Relaxed structures: KLiSnS2

In KLiSnS2, a fraction x of the K atoms was replaced by Cs. Every composition used one cell of 10 atoms with 2 of these sites, and the atoms and the lattice relaxed.

KLiSnS2 (C2/m), relaxed in r2SCAN (our DFT code):
{"group": "C2/m", "cell": {"a": 15.451, "b": 3.992, "c": 8.82, "beta": 100.12}, "sites": [["K", "4i", 0.1598, 0, 0.2838], ["Li", "4i", 0.2015, 0, 0.9186], ["S", "4i", 0.14, 0.5, 0.9985], ["S", "4i", 0.158, 0, 0.642], ["Sn", "4i", 0.0641, 0.5, 0.7223]]}

KLiSnS2 (C2/m), relaxed in PBEsol+D3 (GPAW):
{"group": "C2/m", "cell": {"a": 14.795, "b": 3.927, "c": 8.721, "beta": 104.62}, "sites": [["K", "4i", 0.15, 0, 0.2642], ["Li", "4i", 0.2, 0, 0.9103], ["S", "4i", 0.1329, 0.5, 0.9829], ["S", "4i", 0.1569, 0, 0.6248], ["Sn", "4i", 0.0573, 0.5, 0.6904]]}

CsLiSnS2 (C2/m), relaxed in PBEsol (our DFT code):
{"group": "C2/m", "cell": {"a": 14.731, "b": 3.975, "c": 10.406, "beta": 113.95}, "sites": [["Cs", "4i", 0.1128, 0, 0.208], ["Li", "4i", 0.2017, 0, 0.9051], ["S", "4i", 0.1219, 0.5, 0.936], ["S", "4i", 0.1727, 0, 0.6547], ["Sn", "4i", 0.0635, 0.5, 0.6666]]}
